Computed properties of AgNiP (Pnma)

This crystal was derived from MnNiP (Pnma) by replacing Mn by Ag.

PBE: plane-wave DFT (VASP), gave the structure
PET-OMat-S: machine-learned potential, relaxed for itself

Computing times, on virtual CPUs of a shared server
Method | k-points | One run
PBE (VASP) | 5×9×5 | 3.1 min on 2 CPUs
r2SCAN (VASP) | 5×9×5 | 3.7 min on 6 CPUs
PET-OMat-S | n/a | under 1 s on 1 CPU
One run is the wall time to compute the 12-atom cell from scratch, at fixed geometry with those k-points, plus any analysis of its bands, orbitals and charges, which differs between methods.

The density of states is a broadened average over interpolated bands, and can be 20% or more from the value at the Fermi level itself. The properties listed below are for a state with no moment on Ni. The formation energy's elemental references include orthorhombic P.

The crystal is orthorhombic (Pnma). Its primitive cell in extended XYZ format, in Å:
12
Lattice="6.4919 0 0 0 3.896 0 0 0 6.7036" pbc="T T T"
P 5.173 0.974 4.205
P 1.927 0.974 5.851
P 1.319 2.922 2.499
P 4.565 2.922 0.853
Ag 0.06 0.974 1.083
Ag 3.306 0.974 2.269
Ag 6.432 2.922 5.62
Ag 3.186 2.922 4.435
Ni 0.933 0.974 3.725
Ni 4.179 0.974 6.33
Ni 5.559 2.922 2.978
Ni 2.313 2.922 0.374

At 0 K, PET-OMat-S finds no imaginary vibration in a supercell of 24 atoms.

Method | Formation energy (eV/atom) | Volume per atom (Å³) | Bulk modulus (GPa) | Density of states within 0.4 eV of E_F (states/eV per atom)
PBE | −0.135 | 14.13 | n/a | 0.49
PET-OMat-S | −0.132 | 14.07 | 125 | n/a

It has no band gap in PBE.